Relaxed structures: TiNiSi4

Films of TiNiSi4 with (101) faces were cut to different thicknesses. Each has the bulk's composition, and bare surfaces. The in-plane lattice was held at the bulk's, and all atoms relaxed.

The (101) surface of TiNiSi4 (P4/mmm), 6.3 Å film, relaxed in r2SCAN (VASP):
12
Lattice="7.7601 0 0 0 3.5579 0 0 0 17.9081" pbc="T T F"
Si 0.63 0 6.608
Si 4.847 1.779 6.724
Ni 6.173 0 7.311
Ti 2.31 1.779 7.507
Si 7.485 1.779 7.958
Si 4.067 0 8.26
Si 6.586 0 9.648
Si 3.168 1.779 9.95
Ti 0.583 1.779 10.401
Ni 4.48 0 10.597
Si 5.806 1.779 11.184
Si 2.263 0 11.3

The (101) surface of TiNiSi4 (P4/mmm), 6.3 Å film, relaxed in PBEsol (VASP):
12
Lattice="7.7505 0 0 0 3.5443 0 0 0 17.9081" pbc="T T F"
Si 0.646 0 6.621
Si 4.831 1.772 6.716
Ni 6.164 0 7.299
Ti 2.304 1.772 7.521
Si 7.476 1.772 7.969
Si 4.058 0 8.271
Si 6.582 0 9.637
Si 3.164 1.772 9.939
Ti 0.586 1.772 10.387
Ni 4.476 0 10.609
Si 5.809 1.772 11.192
Si 2.244 0 11.287

The (101) surface of TiNiSi4 (P4/mmm), 9.5 Å film, relaxed in r2SCAN (VASP):
18
Lattice="7.7601 0 0 0 3.5579 0 0 0 21.0608" pbc="T T F"
Si 0.605 0 6.584
Si 4.881 1.779 6.683
Ni 6.183 0 7.353
Ti 2.306 1.779 7.425
Si 7.531 1.779 8.006
Si 4.039 0 8.223
Si 6.661 0 9.632
Si 3.193 1.779 9.836
Ni 4.515 0 10.53
Ti 0.635 1.779 10.53
Si 5.838 1.779 11.225
Si 2.37 0 11.429
Si 4.991 0 12.838
Si 1.499 1.779 13.055
Ti 6.725 1.779 13.635
Ni 2.847 0 13.708
Si 4.15 1.779 14.378
Si 0.666 0 14.477

The (101) surface of TiNiSi4 (P4/mmm), 9.5 Å film, relaxed in PBEsol (VASP):
18
Lattice="7.7505 0 0 0 3.5443 0 0 0 21.0608" pbc="T T F"
Si 0.613 0 6.601
Si 4.877 1.772 6.686
Ni 6.172 0 7.357
Ti 2.292 1.772 7.44
Si 7.526 1.772 8.028
Si 4.017 0 8.226
Si 6.663 0 9.639
Si 3.176 1.772 9.833
Ni 4.51 0 10.53
Ti 0.635 1.772 10.53
Si 5.844 1.772 11.228
Si 2.356 0 11.422
Si 5.003 0 12.835
Si 1.493 1.772 13.032
Ti 6.728 1.772 13.621
Ni 2.847 0 13.704
Si 4.143 1.772 14.375
Si 0.656 0 14.46

The (101) surface of TiNiSi4 (P4/mmm), 12.6 Å film, relaxed in r2SCAN (VASP):
24
Lattice="7.7601 0 0 0 3.5579 0 0 0 24.2135" pbc="T T F"
Si 0.627 0 6.578
Si 4.886 1.779 6.676
Ni 6.194 0 7.334
Ti 2.321 1.779 7.425
Si 7.541 1.779 7.988
Si 4.064 0 8.227
Si 6.653 0 9.614
Si 3.195 1.779 9.831
Ti 0.616 1.779 10.51
Ni 4.513 0 10.554
Si 5.866 1.779 11.23
Si 2.339 0 11.399
Si 5.07 0 12.814
Si 1.543 1.779 12.984
Ni 2.896 0 13.659
Ti 6.792 1.779 13.704
Si 4.214 1.779 14.382
Si 0.756 0 14.6
Si 3.344 0 15.987
Si 7.628 1.779 16.226
Ti 5.088 1.779 16.789
Ni 1.214 0 16.879
Si 2.523 1.779 17.538
Si 6.782 0 17.636

The (101) surface of TiNiSi4 (P4/mmm), 12.6 Å film, relaxed in PBEsol (VASP):
24
Lattice="7.7505 0 0 0 3.5443 0 0 0 24.2135" pbc="T T F"
Si 0.63 0 6.599
Si 4.876 1.772 6.684
Ni 6.179 0 7.339
Ti 2.306 1.772 7.435
Si 7.531 1.772 8.012
Si 4.04 0 8.238
Si 6.644 0 9.625
Si 3.172 1.772 9.832
Ti 0.608 1.772 10.517
Ni 4.499 0 10.565
Si 5.866 1.772 11.24
Si 2.317 0 11.393
Si 5.083 0 12.82
Si 1.533 1.772 12.973
Ni 2.9 0 13.649
Ti 6.792 1.772 13.696
Si 4.228 1.772 14.382
Si 0.755 0 14.589
Si 3.359 0 15.975
Si 7.618 1.772 16.201
Ti 5.093 1.772 16.778
Ni 1.22 0 16.874
Si 2.523 1.772 17.53
Si 6.769 0 17.615
